Relaxed structures: TiCu2

In TiCu2, every Ti atom was replaced by Mo, Ta or W. Each began in the structure of TiCu2, and the atoms and the lattice relaxed within its symmetry.

TiCu2 (P6/mmm), relaxed in BEEF-vdW (VASP):
{"group": "P6/mmm", "cell": {"a": 4.289, "c": 2.565}, "sites": [["Cu", "2d", "1/3", "2/3", 0.5], ["Ti", "1a", 0, 0, 0]]}

TiCu2 (P6/mmm), relaxed in rSCAN (GPAW):
{"group": "P6/mmm", "cell": {"a": 4.222, "c": 2.523}, "sites": [["Cu", "2d", "1/3", "2/3", 0.5], ["Ti", "1a", 0, 0, 0]]}

MoCu2 (P6/mmm), relaxed in PBEsol (our DFT code):
{"group": "P6/mmm", "cell": {"a": 4.188, "c": 2.487}, "sites": [["Cu", "2d", "1/3", "2/3", 0.5], ["Mo", "1a", 0, 0, 0]]}

MoCu2 (P6/mmm), relaxed in LDA (VASP):
{"group": "P6/mmm", "cell": {"a": 4.155, "c": 2.468}, "sites": [["Cu", "2d", "1/3", "2/3", 0.5], ["Mo", "1a", 0, 0, 0]]}

MoCu2 (P6/mmm), relaxed in BEEF-vdW (VASP):
{"group": "P6/mmm", "cell": {"a": 4.283, "c": 2.524}, "sites": [["Cu", "2d", "1/3", "2/3", 0.5], ["Mo", "1a", 0, 0, 0]]}

MoCu2 (P6/mmm), relaxed in rSCAN (GPAW):
{"group": "P6/mmm", "cell": {"a": 4.218, "c": 2.492}, "sites": [["Cu", "2d", "1/3", "2/3", 0.5], ["Mo", "1a", 0, 0, 0]]}

MoCu2 (P6/mmm), relaxed in HSE06 (our DFT code):
{"group": "P6/mmm", "cell": {"a": 4.208, "c": 2.525}, "sites": [["Cu", "2d", "1/3", "2/3", 0.5], ["Mo", "1a", 0, 0, 0]]}

TaCu2 (P6/mmm), relaxed in LDA (VASP):
{"group": "P6/mmm", "cell": {"a": 4.178, "c": 2.58}, "sites": [["Cu", "2d", "1/3", "2/3", 0.5], ["Ta", "1a", 0, 0, 0]]}

TaCu2 (P6/mmm), relaxed in BEEF-vdW (VASP):
{"group": "P6/mmm", "cell": {"a": 4.301, "c": 2.643}, "sites": [["Cu", "2d", "1/3", "2/3", 0.5], ["Ta", "1a", 0, 0, 0]]}

TaCu2 (P6/mmm), relaxed in rSCAN (GPAW):
{"group": "P6/mmm", "cell": {"a": 4.241, "c": 2.607}, "sites": [["Cu", "2d", "1/3", "2/3", 0.5], ["Ta", "1a", 0, 0, 0]]}

WCu2 (P6/mmm), relaxed in r2SCAN (our DFT code):
{"group": "P6/mmm", "cell": {"a": 4.173, "c": 2.557}, "sites": [["Cu", "2d", "1/3", "2/3", 0.5], ["W", "1a", 0, 0, 0]]}

WCu2 (P6/mmm), relaxed in PBEsol (our DFT code):
{"group": "P6/mmm", "cell": {"a": 4.162, "c": 2.542}, "sites": [["Cu", "2d", "1/3", "2/3", 0.5], ["W", "1a", 0, 0, 0]]}

WCu2 (P6/mmm), relaxed in LDA (VASP):
{"group": "P6/mmm", "cell": {"a": 4.14, "c": 2.505}, "sites": [["Cu", "2d", "1/3", "2/3", 0.5], ["W", "1a", 0, 0, 0]]}

WCu2 (P6/mmm), relaxed in BEEF-vdW (VASP):
{"group": "P6/mmm", "cell": {"a": 4.246, "c": 2.581}, "sites": [["Cu", "2d", "1/3", "2/3", 0.5], ["W", "1a", 0, 0, 0]]}

WCu2 (P6/mmm), relaxed in rSCAN (GPAW):
{"group": "P6/mmm", "cell": {"a": 4.187, "c": 2.547}, "sites": [["Cu", "2d", "1/3", "2/3", 0.5], ["W", "1a", 0, 0, 0]]}

WCu2 (P6/mmm), relaxed in HSE06 (our DFT code):
{"group": "P6/mmm", "cell": {"a": 4.188, "c": 2.571}, "sites": [["Cu", "2d", "1/3", "2/3", 0.5], ["W", "1a", 0, 0, 0]]}

WCu2 (P6/mmm), held on the lattice of TiCu2, relaxed in r2SCAN (our DFT code):
{"group": "P6/mmm", "cell": {"a": 4.218, "c": 2.528}, "sites": [["Cu", "2d", "1/3", "2/3", 0.5], ["W", "1a", 0, 0, 0]]}

WCu2 (P6/mmm), held on the lattice of TiCu2, relaxed in PBEsol (our DFT code):
{"group": "P6/mmm", "cell": {"a": 4.195, "c": 2.512}, "sites": [["Cu", "2d", "1/3", "2/3", 0.5], ["W", "1a", 0, 0, 0]]}

WCu2 (P6/mmm), held on the lattice of TiCu2, relaxed in LDA (VASP):
{"group": "P6/mmm", "cell": {"a": 4.158, "c": 2.476}, "sites": [["Cu", "2d", "1/3", "2/3", 0.5], ["W", "1a", 0, 0, 0]]}

WCu2 (P6/mmm), held on the lattice of TiCu2, relaxed in BEEF-vdW (VASP):
{"group": "P6/mmm", "cell": {"a": 4.289, "c": 2.565}, "sites": [["Cu", "2d", "1/3", "2/3", 0.5], ["W", "1a", 0, 0, 0]]}

WCu2 (P6/mmm), held on the lattice of TiCu2, relaxed in rSCAN (GPAW):
{"group": "P6/mmm", "cell": {"a": 4.222, "c": 2.523}, "sites": [["Cu", "2d", "1/3", "2/3", 0.5], ["W", "1a", 0, 0, 0]]}

WCu2 (P6/mmm), held on the lattice of TiCu2, relaxed in HSE06 (our DFT code):
{"group": "P6/mmm", "cell": {"a": 4.282, "c": 2.499}, "sites": [["Cu", "2d", "1/3", "2/3", 0.5], ["W", "1a", 0, 0, 0]]}
